Relaxed structures: Rh2O3

The amount of N in Rh2O3 was varied, by putting it in place of one O atom in cells of 40 and 10 atoms. In each cell the atoms and the lattice relaxed.

N substituting for O in Rh2O3 (R-3c), 4.17% N, relaxed in r2SCAN (VASP):
{"group": "C2", "cell": {"a": 10.961, "b": 10.32, "c": 7.523, "beta": 95.01}, "sites": [["N", "2b", 0, 0.5975, 0.5], ["O", "2a", 0, 0.3994, 0], ["O", "2a", 0, 0.9011, 0], ["O", "2b", 0, 0.099, 0.5], ["O", "4c", 0.0738, 0.3256, 0.65], ["O", "4c", 0.0738, 0.6737, 0.1511], ["O", "4c", 0.0755, 0.1751, 0.1502], ["O", "4c", 0.078, 0.8256, 0.6524], ["O", "4c", 0.1732, 0.4255, 0.3498], ["O", "4c", 0.1739, 0.5757, 0.8499], ["O", "4c", 0.1747, 0.9241, 0.348], ["O", "4c", 0.1756, 0.0752, 0.8486], ["O", "4c", 0.2489, 0.6505, 0.501], ["O", "4c", 0.2498, 0.3505, 0.9989], ["Rh", "4c", 0.0945, 0.7464, 0.4025], ["Rh", "4c", 0.0993, 0.2499, 0.9004], ["Rh", "4c", 0.0994, 0.2503, 0.401], ["Rh", "4c", 0.0996, 0.7506, 0.9026], ["Rh", "4c", 0.1453, 0.5025, 0.5986], ["Rh", "4c", 0.1504, 0.4999, 0.0991], ["Rh", "4c", 0.1513, 0.0006, 0.1004], ["Rh", "4c", 0.1529, 0.9997, 0.5962]]}

N substituting for O in Rh2O3 (R-3c), 4.17% N, relaxed in PBEsol (VASP):
{"group": "C2", "cell": {"a": 10.895, "b": 10.25, "c": 7.477, "beta": 95.07}, "sites": [["N", "2b", 0, 0.5984, 0.5], ["O", "2a", 0, 0.3995, 0], ["O", "2a", 0, 0.9013, 0], ["O", "2b", 0, 0.0988, 0.5], ["O", "4c", 0.074, 0.6733, 0.151], ["O", "4c", 0.074, 0.3259, 0.65], ["O", "4c", 0.0755, 0.1751, 0.1503], ["O", "4c", 0.078, 0.8253, 0.6524], ["O", "4c", 0.1732, 0.4255, 0.3495], ["O", "4c", 0.174, 0.5759, 0.8497], ["O", "4c", 0.1745, 0.9242, 0.3482], ["O", "4c", 0.1754, 0.0751, 0.8486], ["O", "4c", 0.2494, 0.6505, 0.5007], ["O", "4c", 0.25, 0.8504, 0.0014], ["Rh", "4c", 0.095, 0.7459, 0.402], ["Rh", "4c", 0.0994, 0.2504, 0.4009], ["Rh", "4c", 0.0995, 0.25, 0.9002], ["Rh", "4c", 0.0997, 0.7505, 0.9026], ["Rh", "4c", 0.1453, 0.5028, 0.5986], ["Rh", "4c", 0.1503, 0.4997, 0.099], ["Rh", "4c", 0.1511, 0.0008, 0.1005], ["Rh", "4c", 0.1526, 0.9996, 0.5965]]}

N substituting for O in Rh2O3 (R-3c), 16.7% N, relaxed in r2SCAN (VASP):
10
Lattice="-5.2012 0 0 -2.6006 -4.4591 -0.0065 2.6006 1.4931 4.5488" pbc="T T T"
Rh -2.629 -1.542 0.231
N -3.62 -2.971 1.132
O -0.8 -1.599 1.132
O -3.4 0.115 1.139
Rh -0.028 0.059 2.04
Rh -5.171 -2.944 2.439
O -1.806 -3.088 3.403
O -4.407 -1.361 3.41
O -1.575 0.005 3.41
Rh -2.57 -1.505 4.375

N substituting for O in Rh2O3 (R-3c), 16.7% N, relaxed in PBEsol (VASP):
10
Lattice="-5.1698 0 0 -2.5849 -4.436 -0.008 2.5849 1.4869 4.5159" pbc="T T T"
Rh -2.613 -1.532 0.23
N -3.601 -2.955 1.123
O -0.795 -1.588 1.122
O -3.38 0.113 1.132
Rh -0.028 0.058 2.024
Rh -5.138 -2.929 2.422
O -1.793 -3.07 3.376
O -4.378 -1.353 3.386
O -1.567 0.006 3.385
Rh -2.553 -1.494 4.34
